Relaxed structures from a DFT study of S on O's site in TeO2 (P41212)

They can include metastable forms and reference structures, such as a clean host or a free molecule. Learned potentials proposed many of the starting structures, and made any amorphous part.

A periodic cell (O63STe32, charge -1, atomic moments summing to 0.7 μB), relaxed in r2SCAN:
96
Lattice="0 9.6885 -7.7035 9.6885 0 -7.7035 -9.6885 0 -7.7035" pbc="T T T"
O -1.305 8.984 -20.48
O 1.168 7.914 -19.757
Te 4.654 9.581 -19.266
Te -0.096 9.518 -19.143
O -1.702 5.968 -18.703
O 4.151 8.436 -17.856
O -0.659 8.363 -17.725
Te 2.567 7.139 -17.358
Te -2.215 7.066 -17.262
O 1.237 5.542 -16.899
O -3.561 5.443 -16.788
O 3.66 6.581 -15.929
O -1.138 6.444 -15.846
Te -4.664 4.926 -15.358
Te 0.274 4.915 -15.406
Te 5 5.015 -15.412
O 2.083 3.787 -15.1
O -3.057 8.43 -14.888
O -7.908 8.493 -14.936
O 1.741 8.525 -14.884
O -3.023 3.709 -14.813
O 6.683 8.657 -14.808
O 5.579 6.205 -14.091
O 0.779 6.035 -13.988
O -4.184 6.073 -13.946
S 0.514 1.446 -13.785
Te 2.602 2.751 -13.56
Te -7.415 7.386 -13.488
Te 2.317 7.413 -13.476
Te 7.158 7.452 -13.459
Te -2.551 2.534 -13.407
Te -2.546 7.355 -13.412
O -6.099 4.147 -12.958
O 3.726 4.462 -13.03
O -6.144 9.016 -12.972
O -1.246 8.961 -12.996
O 3.597 9.014 -12.978
O -1.189 3.997 -12.83
O 5.966 3.112 -12.12
O 1.177 7.946 -12.068
O -3.706 7.987 -12.071
O -3.689 3.081 -12.004
O 5.96 7.876 -12.047
Te -0.13 9.537 -11.587
Te 4.736 9.519 -11.563
O 1.162 3.087 -11.458
Te -4.979 4.695 -11.549
Te 4.795 4.791 -11.506
Te -0.06 4.566 -11.404
O -6.54 1.168 -11.121
O -6.576 6.019 -11.065
O -1.851 6.097 -11.115
O -1.632 1.242 -10.975
O 3.048 1.161 -11.037
O 3.152 6.016 -11.024
O 4.157 3.583 -10.217
O -0.705 8.445 -10.172
O 9.034 3.539 -10.132
O -5.561 3.596 -10.128
O 4.149 8.441 -10.126
O -0.909 3.759 -9.901
Te -7.082 2.232 -9.659
Te 7.383 2.225 -9.684
Te 2.521 2.334 -9.656
Te -2.353 7.12 -9.659
Te -2.318 2.271 -9.554
Te 2.591 7.111 -9.597
O 6.086 0.669 -9.165
O -3.605 5.517 -9.171
O -3.489 0.513 -9.133
O 1.226 0.709 -9.084
O 1.268 5.489 -9.095
O -5.906 1.634 -8.331
O 8.52 1.595 -8.341
O 3.714 1.704 -8.256
O -1.176 6.575 -8.265
O 3.724 6.551 -8.21
O -1.196 1.741 -8.127
Te 0.106 9.654 -7.877
Te -4.637 0.04 -7.718
Te 0.122 0.138 -7.672
Te 4.952 0.195 -7.716
Te 0.096 5.005 -7.695
O -3.072 3.709 -7.194
O 1.715 3.707 -7.129
O -4.089 1.206 -6.344
O 5.447 1.329 -6.298
O 0.646 6.17 -6.307
O 0.664 1.248 -6.247
Te -2.543 2.567 -5.789
Te 2.287 2.554 -5.772
O -1.253 4.157 -5.237
O 1.189 3.066 -4.324
Te -0.117 4.677 -3.826
O -1.795 1.157 -3.443
O 1.289 0.541 -1.516

A periodic cell (O63STe32, charge +1, atomic moments summing to 0.7 μB), relaxed in r2SCAN:
96
Lattice="0 9.6885 -7.7035 9.6885 0 -7.7035 -9.6885 0 -7.7035" pbc="T T T"
O -1.391 8.965 -20.505
O 1.099 7.901 -19.734
Te -0.192 9.487 -19.153
O -1.77 6.006 -18.726
O 4.168 8.429 -17.831
O -0.71 8.365 -17.713
Te -2.298 7.102 -17.283
Te 2.552 7.146 -17.325
O -3.617 5.468 -16.818
O 1.236 5.565 -16.828
O -1.218 6.5 -15.855
O -5.972 6.607 -15.87
O 3.686 6.593 -15.924
Te -4.722 4.95 -15.378
Te 0.171 5.001 -15.38
Te 4.968 4.999 -15.404
O -3.086 3.656 -14.904
O 1.908 3.821 -14.881
O -7.984 8.546 -14.86
O -3.13 8.487 -14.912
O 1.738 8.543 -14.882
O 6.614 8.576 -14.861
O -4.163 6.051 -13.96
O 0.649 6.142 -13.964
O 5.53 6.147 -14.045
S 0.792 1.011 -13.895
Te -2.596 2.55 -13.457
Te -7.456 7.395 -13.451
Te -2.575 7.391 -13.482
Te 2.275 7.443 -13.456
Te 2.608 2.873 -13.414
Te 7.108 7.419 -13.445
O -1.228 4.111 -12.959
O -6.155 4.184 -12.961
O -1.293 9.011 -13.028
O 3.637 4.497 -12.945
O -6.162 8.992 -12.943
O 3.536 9.041 -12.947
O -3.716 3.108 -12.056
O 1.311 3.227 -12.081
O 5.925 3.162 -12.1
O -3.711 7.931 -12.073
O 5.894 7.875 -12.063
O 1.127 7.985 -12.047
Te -0.148 9.586 -11.654
Te -5.036 4.715 -11.551
Te -5.002 9.536 -11.562
Te 4.705 9.541 -11.553
Te -0.14 4.723 -11.55
Te 9.512 4.707 -11.544
Te 4.784 4.847 -11.443
O -6.559 1.211 -11.091
O -1.785 5.996 -11.073
O -1.763 1.155 -11.004
O 3.103 1.179 -11.045
O -6.609 6.026 -11.048
O 3.157 6.085 -10.994
O -0.636 3.567 -10.152
O 4.155 3.64 -10.163
O -0.766 8.528 -10.199
O -5.601 3.6 -10.121
O 8.961 3.578 -10.136
O 4.144 8.493 -10.086
Te -7.127 2.278 -9.655
Te 7.345 2.288 -9.706
Te -2.284 2.29 -9.599
Te 2.562 2.286 -9.622
Te -2.378 7.058 -9.642
Te 2.583 7.161 -9.56
O -3.597 5.48 -9.156
O -3.572 0.702 -9.091
O 1.289 0.693 -9.084
O 6.116 0.66 -9.133
O 1.293 5.53 -9.098
O 8.536 1.638 -8.352
O -1.173 6.59 -8.277
O -6.049 1.701 -8.231
O -1.145 1.767 -8.194
O 3.725 1.771 -8.231
Te -0.101 9.62 -8.139
Te -4.71 0.134 -7.7
Te 0.134 0.157 -7.694
Te 4.987 0.152 -7.707
Te 0.141 4.979 -7.714
O -3.123 3.695 -7.207
O 1.713 3.682 -7.183
O -4.194 1.263 -6.282
O 0.655 1.266 -6.263
O 5.495 1.277 -6.279
O 0.632 6.116 -6.294
Te -2.596 2.592 -5.77
Te 2.26 2.566 -5.762
O -1.302 4.177 -5.253
O 1.137 3.099 -4.344
O -1.829 1.221 -3.448
O 1.204 0.506 -1.64

A periodic cell (O63STe32, charge +3, atomic moments summing to 0.7 μB), relaxed in r2SCAN:
96
Lattice="0 9.6885 -7.7035 9.6885 0 -7.7035 -9.6885 0 -7.7035" pbc="T T T"
O -1.267 9.015 -20.629
O 1.141 7.847 -19.598
Te 4.75 9.533 -19.202
Te -0.196 9.55 -19.171
O -1.772 6.049 -18.758
O -0.729 8.443 -17.751
O 4.207 8.469 -17.753
Te -2.316 7.134 -17.312
Te 2.541 7.186 -17.29
O -3.614 5.513 -16.839
O 1.285 5.56 -16.828
O 3.731 6.562 -15.98
O -5.968 6.644 -15.854
O -1.192 6.564 -15.902
Te -4.721 4.99 -15.395
Te 0.135 5.038 -15.416
Te 4.959 4.965 -15.385
O 1.738 3.623 -14.864
O -3.081 3.674 -14.939
O -3.154 8.491 -14.9
O 1.752 8.542 -14.918
O 6.646 8.598 -14.93
O -7.993 8.623 -14.568
S 1.214 0.35 -14.072
O 5.537 6.148 -14.063
O 0.67 6.127 -13.985
O -4.145 6.057 -13.947
Te -2.599 2.553 -13.512
Te -2.571 7.405 -13.473
Te 2.256 7.483 -13.451
Te 7.134 7.456 -13.498
Te 2.56 2.829 -13.386
Te -7.289 7.202 -13.104
O -1.327 9.09 -13.067
O -1.287 4.131 -12.961
O -6.152 4.198 -12.978
O 3.536 9.051 -12.966
O 3.568 4.438 -12.944
O -6.116 8.851 -12.821
O -3.739 3.076 -12.079
O 1.191 3.064 -12.122
O 5.908 3.184 -12.096
O 5.961 7.953 -12.105
O 1.065 8.072 -12.08
O -3.669 7.914 -12.025
Te -4.964 4.639 -11.596
Te -0.163 4.687 -11.561
Te 9.483 4.735 -11.569
Te 4.695 9.565 -11.566
Te 4.758 4.859 -11.457
O -6.575 1.228 -11.126
O 3.159 1.203 -11.064
O -1.748 5.997 -11.068
O -6.622 6.173 -11.148
O -1.75 1.155 -11.039
O 3.118 6.096 -11.017
O -0.857 8.749 -10.241
O -5.64 3.635 -10.143
O -0.654 3.554 -10.146
O 8.922 3.628 -10.14
O 4.155 3.679 -10.149
O 4.155 8.483 -10.12
Te 7.284 2.389 -9.788
Te -7.149 2.282 -9.683
Te -2.275 2.283 -9.606
Te 2.554 2.279 -9.64
Te -2.462 6.952 -9.619
Te 2.589 7.16 -9.562
O 1.268 0.69 -9.15
O 6.096 0.705 -9.188
O -3.578 5.382 -9.164
O -3.558 0.689 -9.09
O 1.308 5.552 -9.098
O 8.508 1.641 -8.46
Te -0.322 9.595 -8.466
O -6.077 1.677 -8.271
O -1.171 6.62 -8.298
O -1.136 1.759 -8.209
O 3.697 1.766 -8.236
Te -4.703 0.129 -7.706
Te 0.126 0.148 -7.741
Te 4.982 0.174 -7.747
Te 0.191 5 -7.683
O -3.15 3.688 -7.215
O 1.73 3.685 -7.205
O 0.666 1.249 -6.3
O -4.245 1.274 -6.275
O 5.507 1.299 -6.319
O 0.696 6.147 -6.276
Te -2.615 2.589 -5.771
Te 2.262 2.567 -5.776
O -1.331 4.191 -5.268
O 1.12 3.11 -4.379
Te -0.129 0.031 -4.082
O -1.863 1.354 -3.539
O 1.178 0.481 -1.712

A periodic cell (O31STe16, charge +2), relaxed in r2SCAN:
48
Lattice="-9.6885 0 0 0 -9.6885 0 -4.8443 -4.8443 7.7035" pbc="T T T"
O -3.05 -5.949 0.499
O -7.968 -1.089 0.515
O -3.076 -1.066 0.534
O -8.385 -6.695 0.952
O -4.264 -8.345 1.399
O -8.972 -3.63 1.363
O -4.092 -3.529 1.37
S -9.295 -7.972 1.489
Te -2.622 -7.091 1.946
Te -7.435 -2.278 1.883
Te -2.507 -2.236 1.878
O -10.908 -10.287 2.397
Te -6.99 -7.302 2.433
O -6.041 -5.575 2.431
O -6.087 -10.365 2.474
O -10.9 -5.59 2.471
O -8.567 -11.482 3.314
O -3.628 -11.491 3.362
O -3.704 -6.508 3.392
O -8.218 -6.627 3.71
Te -4.861 -9.942 3.829
Te -9.822 -9.863 3.887
Te -9.867 -4.953 3.9
Te -4.934 -4.87 3.856
O -6.627 -3.637 4.204
O -6.463 -8.322 4.323
O -11.422 -3.697 4.335
O -11.418 -8.566 4.364
O -10.384 -11.012 5.27
O -5.543 -10.925 5.27
O -10.377 -6.121 5.285
O -5.569 -5.94 5.277
Te -7.192 -12.271 5.664
Te -7.213 -7.285 5.747
Te -11.974 -12.27 5.765
Te -11.943 -7.44 5.777
O -13.284 -4.274 6.105
O -8.371 -8.967 6.206
O -8.518 -4.152 6.218
O -13.182 -9.125 6.351
O -6.051 -12.946 6.988
O -5.96 -7.901 7.124
O -10.921 -12.823 7.21
O -10.802 -7.94 7.187
Te -4.779 -4.85 7.453
Te -4.844 -9.43 7.612
Te -9.594 -14.36 7.695
Te -9.48 -9.501 7.662

A periodic cell (O31STe16, charge +4), relaxed in r2SCAN:
48
Lattice="-9.6885 0 0 0 -9.6885 0 -4.8443 -4.8443 7.7035" pbc="T T T"
Te -4.61 -4.685 0.017
O -8.579 -6.72 0.162
O -3.058 -1.306 0.429
O -3.077 -6.086 0.508
S -9.76 -7.604 0.568
O -7.799 -1.109 0.613
O -8.896 -3.624 1.377
O -4.196 -8.489 1.53
O -4.115 -3.665 1.514
Te -2.505 -2.337 1.918
Te -7.323 -2.339 2.043
Te -2.644 -7.073 2.06
O -10.96 -10.37 2.397
O -11.067 -5.487 2.499
O -6.124 -10.361 2.553
Te -7.001 -7.336 2.574
O -6.247 -5.576 2.734
O -8.7 -6.865 3.111
O -8.531 -11.503 3.389
O -3.666 -11.503 3.356
O -3.821 -6.522 3.452
Te -4.799 -9.947 3.823
Te -9.865 -9.847 3.831
Te -9.807 -5.025 3.811
Te -4.899 -4.855 3.975
O -11.403 -8.554 4.346
O -6.585 -8.095 4.315
O -11.216 -3.649 4.348
O -6.58 -3.498 4.315
O -10.313 -10.908 5.324
O -5.566 -10.787 5.319
O -10.263 -6.139 5.266
O -5.535 -5.831 5.465
Te -7.217 -12.11 5.698
Te -11.827 -12.268 5.768
Te -11.832 -7.426 5.796
Te -7.3 -7.183 5.98
O -13.093 -4.434 6.132
O -13.164 -9.036 6.331
O -8.199 -8.921 6.385
O -8.288 -4.061 6.358
O -5.788 -12.881 6.941
O -5.887 -7.7 7.147
O -10.762 -12.745 7.239
O -10.686 -7.958 7.19
Te -14.212 -5.187 7.437
Te -4.809 -9.345 7.596
Te -9.532 -14.297 7.69

A periodic cell (O31STe16, charge +4), relaxed in r2SCAN:
48
Lattice="-9.6885 0 0 0 -9.6885 0 -4.8443 -4.8443 7.7035" pbc="T T T"
O -8.639 -6.773 0.164
O -3.094 -1.324 0.398
S -9.817 -7.664 0.536
O -3.119 -6.1 0.489
O -7.831 -1.136 0.585
O -8.941 -3.64 1.341
O -4.249 -8.497 1.501
O -4.151 -3.684 1.475
Te -2.541 -2.359 1.88
Te -2.673 -7.093 2.033
Te -7.368 -2.371 2.019
O -11.008 -10.388 2.373
O -11.078 -5.513 2.448
O -6.164 -10.388 2.52
Te -7.049 -7.353 2.553
O -6.238 -5.613 2.666
O -8.725 -6.859 3.164
O -3.71 -11.531 3.314
O -8.578 -11.528 3.358
O -3.82 -6.523 3.448
Te -4.836 -9.979 3.788
Te -9.902 -9.868 3.799
Te -9.858 -5.029 3.784
Te -4.93 -4.879 3.943
O -11.43 -8.566 4.316
O -6.598 -8.124 4.283
O -11.296 -3.663 4.301
O -6.64 -3.528 4.279
O -10.337 -6.126 5.246
O -10.368 -10.94 5.283
O -5.6 -10.822 5.28
O -5.592 -5.853 5.418
Te -11.891 -12.289 5.737
Te -7.259 -12.129 5.66
Te -11.87 -7.447 5.769
Te -7.345 -7.214 5.937
O -13.141 -4.467 6.098
O -13.176 -9.086 6.316
O -8.232 -8.955 6.349
O -8.343 -4.075 6.328
O -5.839 -12.91 6.911
O -5.914 -7.746 7.083
O -10.819 -12.774 7.2
O -10.708 -7.967 7.152
Te -14.254 -5.236 7.4
Te -4.84 -9.38 7.562
Te -9.583 -14.313 7.662
Te -9.496 -9.552 7.685

A periodic cell (O63STe32, charge +4), relaxed in r2SCAN:
96
Lattice="0 9.6885 -7.7035 9.6885 0 -7.7035 -9.6885 0 -7.7035" pbc="T T T"
O -1.303 9.077 -20.729
O 1.094 7.938 -19.748
Te -0.22 9.591 -19.282
O -1.772 6.114 -18.749
O -0.728 8.511 -17.843
O 4.182 8.528 -17.778
Te -2.36 7.254 -17.39
Te 2.548 7.205 -17.296
O -3.48 5.56 -16.775
O 1.249 5.58 -16.807
O -5.916 6.63 -15.939
O 3.712 6.607 -15.948
O -1.157 6.832 -15.922
Te -0.071 5.258 -15.513
Te -4.677 5.017 -15.401
Te 4.983 5.001 -15.383
O 1.067 2.837 -15.214
O -3.117 3.624 -14.892
O 1.742 8.542 -14.93
O 6.536 8.499 -14.923
S -0.13 2.005 -14.838
O -3.147 8.549 -14.835
O -7.829 8.599 -14.757
O -4.124 6.099 -13.951
O 0.69 6.052 -14.012
O 5.472 6.107 -13.936
Te -2.545 7.402 -13.495
Te 7.093 7.409 -13.475
Te 2.285 7.472 -13.484
Te -2.726 2.571 -13.373
Te -7.387 7.34 -13.331
O -6.25 4.292 -12.961
O 3.567 9.015 -12.981
O -1.439 4.174 -12.858
O -1.329 9.031 -12.937
Te 2.658 2.335 -12.828
O -6.128 9.017 -12.834
O 3.551 4.037 -12.745
O 1.019 2.91 -12.217
O 1.121 7.991 -12.077
O -3.932 3.099 -12.028
O -3.695 7.85 -12.009
O 5.997 7.948 -12.042
O 6.014 3.118 -11.936
Te 9.513 4.734 -11.578
Te -5.078 4.756 -11.555
Te -4.801 9.412 -11.563
Te -0.131 9.561 -11.586
Te 4.702 9.586 -11.582
Te -0.233 4.717 -11.537
Te 4.779 4.806 -11.42
O -6.535 1.227 -11.128
O 3.127 1.561 -11.108
O 3.166 6.064 -11.086
O -6.643 6.157 -11.087
O -1.747 1.221 -11.023
O -1.707 6.034 -11.016
O 8.901 3.657 -10.157
O -0.664 3.614 -10.076
O -5.696 3.715 -10.1
O -0.681 8.486 -10.116
O 4.163 8.49 -10.136
O 4.234 3.78 -9.961
Te 7.266 2.381 -9.753
Te -7.1 2.267 -9.659
Te -2.282 2.311 -9.567
Te -2.313 7.099 -9.577
Te 2.644 7.157 -9.639
Te 2.481 2.5 -9.418
O 6.182 0.729 -9.063
O 1.31 0.848 -9.123
O -3.524 5.501 -9.07
O 1.305 5.535 -9.122
O -3.505 0.696 -9.036
O 8.669 1.623 -8.45
O -5.941 1.803 -8.26
O -1.121 1.825 -8.16
O 3.715 1.83 -8.226
O -1.108 6.644 -8.202
Te 0.285 9.29 -7.964
Te 4.991 0.143 -7.715
Te -4.72 0.211 -7.678
Te 0.158 0.233 -7.719
Te 0.169 5.007 -7.724
O 1.748 3.625 -7.257
O -3.16 3.686 -7.141
O 0.703 1.258 -6.251
O 0.737 6.123 -6.3
O 5.436 1.23 -6.242
O -4.245 1.299 -6.195
Te -2.576 2.599 -5.72
Te 2.282 2.599 -5.735
O -1.341 4.233 -5.268
O 1.078 3.134 -4.385
O -1.833 1.229 -3.374
O 1.408 0.385 -1.516

A periodic cell (O31STe16, charge -2), relaxed in r2SCAN:
48
Lattice="-9.6885 0 0 0 -9.6885 0 -4.8443 -4.8443 7.7035" pbc="T T T"
Te -4.672 -9.586 0.067
O -7.769 -1.163 0.2
O -7.795 -5.812 0.547
O -3.083 -5.892 0.62
O -3.001 -1.093 0.603
O -4.234 -3.442 1.301
O -4.151 -8.364 1.386
O -9.117 -3.442 1.381
S -9.185 -8.39 1.707
Te -2.56 -2.358 1.941
Te -7.545 -2 1.921
Te -2.52 -7.048 1.999
Te -7.167 -6.894 1.977
O -5.998 -10.205 2.336
O -5.99 -5.306 2.401
O -10.882 -5.506 2.495
O -10.826 -10.747 2.574
O -3.695 -11.454 3.338
O -3.679 -6.496 3.374
O -8.282 -6.372 3.425
Te -4.922 -9.805 3.821
Te -9.775 -4.864 3.888
Te -4.964 -4.841 3.922
Te -9.606 -10.307 3.956
O -11.326 -8.351 4.176
O -6.604 -8.509 4.282
O -11.441 -3.605 4.34
O -8.825 -12.018 4.378
O -6.602 -3.702 4.412
O -5.554 -10.904 5.179
O -5.58 -6.109 5.178
O -10.295 -5.986 5.298
O -10.821 -10.729 5.442
Te -11.893 -7.373 5.645
Te -7.173 -7.452 5.721
Te -12.036 -12.25 5.808
Te -7.204 -12.299 5.836
O -13.362 -4.349 6.062
O -8.354 -9.12 6.25
O -13.261 -8.953 6.251
O -8.397 -4.213 6.332
O -10.72 -7.985 6.988
O -5.932 -12.992 7.116
O -6.021 -7.981 7.114
O -10.912 -12.897 7.183
Te -4.743 -4.914 7.517
Te -14.341 -9.485 7.693
Te -9.564 -9.507 7.668

A periodic cell (O31STe16, charge -2), relaxed in r2SCAN:
48
Lattice="-9.6885 0 0 0 -9.6885 0 -4.8443 -4.8443 7.7035" pbc="T T T"
Te -4.655 -4.635 0.003
Te -9.685 -0.14 0.109
O -7.946 -6.042 0.434
O -3.063 -5.955 0.479
O -7.956 -1.297 0.515
O -3.17 -0.937 0.631
O -4.374 -8.234 1.291
O -3.971 -3.529 1.325
O -9.01 -3.675 1.39
S -9.341 -8.427 1.881
Te -2.6 -7.131 1.881
Te -7.166 -6.933 1.939
Te -2.483 -2.133 1.916
Te -7.445 -2.392 1.98
O -6.064 -5.377 2.238
O -10.846 -5.637 2.415
O -6.203 -10.41 2.482
O -11.351 -10.347 3.024
O -8.677 -11.568 3.291
O -3.861 -11.603 3.255
O -3.644 -6.504 3.315
O -8.246 -6.434 3.453
Te -4.973 -9.931 3.82
Te -9.762 -4.931 3.795
Te -4.813 -4.828 3.902
O -11.183 -3.421 4.042
Te -9.863 -9.899 4.109
O -6.557 -8.553 4.317
O -11.238 -8.375 4.518
O -6.599 -3.693 4.47
O -5.472 -6.14 5.099
O -5.487 -10.946 5.308
O -10.38 -5.929 5.28
O -3.5 -4.37 5.331
Te -12.109 -12.399 5.56
O -10.42 -11.027 5.555
Te -7.037 -7.375 5.692
Te -7.228 -12.259 5.837
Te -11.937 -7.303 5.871
O -13.169 -8.981 6.283
O -8.416 -8.925 6.261
O -8.594 -4.074 6.255
O -11.212 -13.137 7.06
O -5.922 -7.992 7.081
O -6.223 -12.827 7.285
O -10.807 -7.815 7.292
Te -14.337 -9.61 7.626
Te -9.678 -14.37 7.691

A periodic cell (O31STe16, charge +4), relaxed in HSE06:
48
Lattice="-9.6885 0 0 0 -9.6885 0 -4.8443 -4.8443 7.7035" pbc="T T T"
Te -9.459 -4.703 0.116
Te -4.724 -4.71 0.098
O -2.994 -0.997 0.498
O -8.015 -6.119 0.599
O -3.104 -5.899 0.591
O -8.216 -1.051 1.015
O -4.258 -8.267 1.35
O -4.081 -3.482 1.406
S -8.935 -9.454 1.518
O -8.968 -3.603 1.545
Te -2.586 -2.261 1.804
Te -2.625 -7.084 1.949
Te -7.182 -6.923 2.064
O -10.294 -9.934 2.279
Te -7.299 -2.426 2.305
O -6.019 -5.374 2.374
O -10.951 -5.628 2.484
O -6.048 -10.518 2.552
O -3.457 -11.276 3.309
O -8.443 -6.606 3.379
O -3.739 -6.527 3.411
O -8.439 -11.464 3.655
Te -4.765 -4.869 3.774
Te -4.951 -9.848 3.923
Te -9.871 -5.015 3.892
Te -9.722 -9.707 4.214
O -6.622 -3.448 4.173
O -11.457 -3.72 4.305
O -11.363 -8.58 4.438
O -6.581 -8.562 4.376
O -5.731 -5.807 5.125
O -10.463 -10.988 5.341
O -5.469 -10.971 5.319
O -10.353 -6.161 5.297
Te -12.012 -12.306 5.705
Te -7.22 -12.128 5.665
Te -7.262 -7.588 5.801
Te -11.903 -7.45 5.877
O -3.752 -4.435 5.939
O -8.518 -4.009 6.185
O -8.473 -9.123 6.298
O -13.189 -8.992 6.407
Te -5.222 -5.021 6.941
O -6.066 -13.012 6.965
O -11.047 -12.955 7.163
O -6.064 -7.966 7.173
O -10.76 -7.948 7.266
Te -9.548 -14.288 7.654

A periodic cell (O31STe16, charge +3, net moment 1 μB), relaxed in HSE06:
48
Lattice="-9.6885 0 0 0 -9.6885 0 -4.8443 -4.8443 7.7035" pbc="T T T"
Te -4.699 -4.697 0.035
Te -9.484 -4.665 0.068
O -3.077 -6.017 0.493
O -3.03 -1.093 0.502
O -7.993 -6.103 0.59
O -8.054 -1.021 0.871
S -8.55 -9.299 1.314
O -4.195 -8.366 1.404
O -4.084 -3.596 1.402
O -8.962 -3.546 1.472
Te -2.609 -7.085 1.94
Te -2.516 -2.193 1.938
Te -7.148 -6.86 2.07
Te -7.304 -2.423 2.298
O -6.092 -5.25 2.405
O -10.96 -10.325 2.485
O -10.996 -5.563 2.484
O -6.124 -10.473 2.58
O -8.488 -6.615 3.326
O -3.801 -6.479 3.322
O -3.673 -11.427 3.355
O -8.541 -11.475 3.545
Te -4.757 -4.793 3.725
Te -4.959 -9.847 3.916
Te -9.88 -4.999 3.881
Te -9.938 -9.825 3.961
O -6.619 -3.359 4.177
O -6.534 -8.464 4.333
O -11.415 -3.669 4.335
O -11.466 -8.514 4.392
O -5.696 -5.709 5.124
O -10.364 -6.133 5.283
O -10.499 -10.949 5.362
O -5.547 -10.867 5.371
Te -7.23 -12.094 5.7
Te -11.981 -12.292 5.771
Te -7.257 -7.591 5.803
Te -11.921 -7.439 5.861
O -13.375 -4.415 5.956
O -8.435 -4.054 6.235
O -8.407 -9.119 6.256
O -13.176 -9.013 6.373
Te -5.175 -4.961 6.944
O -6.009 -12.933 6.958
O -5.972 -7.953 7.114
O -10.966 -12.939 7.191
O -10.741 -7.955 7.216
Te -9.492 -14.347 7.678

A periodic cell (O31STe16, charge +2), relaxed in HSE06:
48
Lattice="-9.6885 0 0 0 -9.6885 0 -4.8443 -4.8443 7.7035" pbc="T T T"
Te -9.467 -4.676 0.037
Te -4.71 -4.702 0.013
O -7.909 -6.049 0.511
O -3.105 -6.037 0.49
O -3.056 -1.15 0.511
O -7.985 -0.955 0.855
S -8.588 -9.203 1.397
O -4.166 -8.422 1.415
O -4.118 -3.609 1.391
O -8.958 -3.525 1.423
Te -2.634 -7.085 1.961
Te -7.124 -6.902 1.987
Te -2.557 -2.248 1.959
Te -7.359 -2.328 2.184
O -6.16 -5.206 2.428
O -11.008 -5.539 2.478
O -11.087 -10.382 2.557
O -6.136 -10.428 2.589
O -8.522 -6.673 3.2
O -3.845 -6.481 3.297
O -3.749 -11.501 3.357
O -8.574 -11.462 3.497
Te -9.841 -5.029 3.845
Te -4.873 -4.787 3.767
Te -4.952 -9.867 3.927
Te -9.921 -9.848 3.902
O -6.595 -3.384 4.219
O -11.475 -8.479 4.366
O -6.512 -8.472 4.351
O -11.348 -3.677 4.352
O -5.684 -5.745 5.194
O -10.318 -6.147 5.262
O -10.483 -10.937 5.36
O -5.535 -10.868 5.399
Te -7.19 -12.138 5.729
Te -11.933 -12.293 5.775
Te -7.225 -7.57 5.805
Te -11.922 -7.41 5.824
O -13.346 -4.381 6.025
O -8.404 -9.095 6.264
O -13.206 -8.979 6.326
O -8.396 -4.092 6.26
O -5.991 -12.908 7.036
O -5.983 -7.97 7.139
Te -5.089 -4.917 7.079
O -10.893 -12.908 7.195
O -10.774 -7.96 7.199
Te -9.486 -14.377 7.681

A periodic cell (O31STe16, charge +1, net moment 1 μB), relaxed in HSE06:
48
Lattice="-9.6885 0 0 0 -9.6885 0 -4.8443 -4.8443 7.7035" pbc="T T T"
Te -4.662 -9.556 0.002
O -3.073 -6.035 0.481
O -7.857 -5.931 0.512
O -3.067 -1.149 0.532
O -8.011 -1.152 0.565
O -4.171 -8.419 1.409
O -9.041 -3.566 1.43
O -4.086 -3.594 1.376
S -8.823 -8.781 1.536
Te -2.609 -7.099 1.95
Te -7.109 -6.813 1.983
Te -7.47 -2.279 1.977
Te -2.572 -2.269 1.961
O -6.088 -5.187 2.411
O -6.167 -10.396 2.483
O -10.943 -5.571 2.469
O -11.095 -10.389 2.585
O -3.78 -11.51 3.336
O -8.403 -6.494 3.302
O -3.786 -6.508 3.283
O -8.602 -11.473 3.393
Te -9.909 -9.894 3.932
Te -5.004 -9.881 3.852
Te -9.833 -4.983 3.854
Te -4.899 -4.821 3.866
O -6.564 -8.502 4.324
O -6.553 -3.568 4.344
O -11.44 -8.5 4.386
O -11.432 -3.696 4.361
O -5.591 -5.961 5.182
O -5.546 -10.904 5.329
O -10.304 -6.125 5.257
O -10.467 -11 5.369
Te -11.968 -12.305 5.793
Te -7.142 -12.224 5.773
Te -7.167 -7.5 5.766
Te -11.916 -7.404 5.816
O -13.378 -4.339 6.092
O -8.387 -9.053 6.262
O -13.221 -8.952 6.312
O -8.416 -4.122 6.292
O -5.991 -12.901 7.136
O -5.976 -7.981 7.131
O -10.927 -12.927 7.207
O -10.774 -7.961 7.193
Te -4.965 -4.917 7.317
Te -14.341 -9.521 7.697
Te -9.511 -9.533 7.701

A periodic cell (O31STe16), relaxed in HSE06:
48
Lattice="-9.6885 0 0 0 -9.6885 0 -4.8443 -4.8443 7.7035" pbc="T T T"
O -3.091 -5.981 0.496
O -7.783 -5.855 0.509
O -7.98 -1.185 0.472
O -3.073 -1.129 0.529
O -4.183 -8.402 1.37
O -9.027 -3.553 1.376
O -4.148 -3.541 1.352
S -9.283 -8.28 1.664
Te -2.59 -7.099 1.912
Te -7.438 -2.294 1.888
Te -2.587 -2.288 1.925
Te -7.18 -6.903 1.956
O -6.139 -10.391 2.418
O -10.895 -5.571 2.441
O -5.974 -5.332 2.374
O -11.008 -10.47 2.542
O -8.546 -11.49 3.315
O -3.745 -11.487 3.319
O -3.691 -6.532 3.317
O -8.281 -6.372 3.393
Te -5.019 -9.884 3.826
Te -9.849 -9.929 3.902
Te -9.831 -4.973 3.857
Te -4.922 -4.91 3.886
O -11.411 -8.561 4.348
O -6.595 -8.547 4.32
O -6.589 -3.687 4.309
O -11.482 -3.747 4.371
O -10.311 -6.16 5.219
O -5.538 -6.102 5.182
O -10.432 -11.069 5.315
O -5.554 -10.968 5.253
Te -7.149 -12.294 5.728
Te -7.116 -7.463 5.746
Te -11.931 -7.434 5.741
Te -11.982 -12.312 5.782
O -13.25 -8.989 6.246
O -13.344 -4.28 6.207
O -8.498 -4.154 6.241
O -8.422 -9.005 6.259
O -6.068 -12.931 7.097
O -5.983 -8.03 7.129
O -10.947 -12.915 7.217
O -10.838 -7.969 7.164
Te -4.784 -4.877 7.567
Te -9.538 -14.408 7.697
Te -14.321 -9.551 7.675
Te -9.525 -9.526 7.683
